Computed properties of Rh2PtInB (P4/mmm)

Rh2PtInB was modelled from Rh2NiInB (P4/mmm) by replacing Ni by Pt.

Method
The geometry is from r2SCAN (our DFT code, 500 eV cutoff) under symmetry constraints. Values from PBEsol (our DFT code) follow a separate relaxation.

Computing times, on virtual CPUs of a shared AMD EPYC server
Method | k-points | One run
r2SCAN (our DFT code) | 9×9×9 | 35 s on 1 CPU
PBEsol (our DFT code) | 9×9×9 | 26 s on 1 CPU
r2SCAN+rVV10 (our DFT code) | 9×9×9 | 18 s on 1 CPU
OFR2 (VASP) | 9×9×9 | not given
HSE06 (our DFT code) | 7×7×7 | 44 s on 2 CPUs
One run is the wall time to compute the 5-atom cell from scratch, at fixed geometry with those k-points, plus any analysis of its bands, orbitals and charges, which differs between methods.

The plasma energy is the unscreened one, from the bands' slopes on the Fermi surface, which was sampled on a fine grid of its own, and not on the k-mesh. It is not the plasmon's energy, which is shifted by transitions between bands. Among metals that have been measured, Drude fits to optical data mostly come within 10% of such values for simple and noble metals. They are up to about 40% lower for transition metals and their compounds, and lower still for strongly correlated ones. The mean over directions is a root mean square. Spin-orbit coupling can matter with Pt: in tests on metals with 5d elements, it lowered the plasma energy by 5% typically and 17% at most. The product ρλ of resistivity and mean free path follows from the Fermi surface alone, which was sampled on a fine grid of its own, and not on the k-mesh. It assumes one mean free path λ for all electrons, and gives neither ρ nor λ by itself. The smaller it is, the less resistivity a thin film's or wire's surfaces add. As a guide to real films it is rough: among metals that have been measured, fits to resistivity against thickness match it for some, and are larger for most, at times tenfold. The mean over directions is a harmonic one, and can be far from the value in any one direction: here the values in the basal plane and along c differ by a factor of up to 1.5. Spin-orbit coupling can matter with Pt: in tests on W and Pt, it raised ρλ by 10 to 25%.

Structure
The crystal is tetragonal (P4/mmm). Its primitive cell in POSCAR format:
Rh2PtInB
1.0
4.1424 0 0
0 4.1424 0
0 0 4.1462
B Pt Rh In
1 1 2 1
Direct
0 0 0.5
0 0 0
0 0.5 0.5
0.5 0 0.5
0.5 0.5 0

Properties
Property | Method and value
Formation energy (eV/atom) | r2SCAN gives −0.442, PBEsol gives −0.393
Volume per atom (Å³) | r2SCAN gives 14.23, PBEsol gives 14.03
Drude plasma energy (mean over directions), in eV | r2SCAN gives 1.64, PBEsol gives 1.58
Resistivity times mean free path, ρλ (mean over directions), in 10⁻¹⁶ Ω m² | r2SCAN gives 71.8, PBEsol gives 71.7

It has no band gap in r2SCAN, and the states at the Fermi level are mainly Rh d. It has none in HSE06 either.

Stability
At 0 K, PBEsol finds an imaginary vibration in a supercell of 180 atoms, which may only come from too few k-points, though PBEsol in the program VASP finds no imaginary vibration at the zone centre.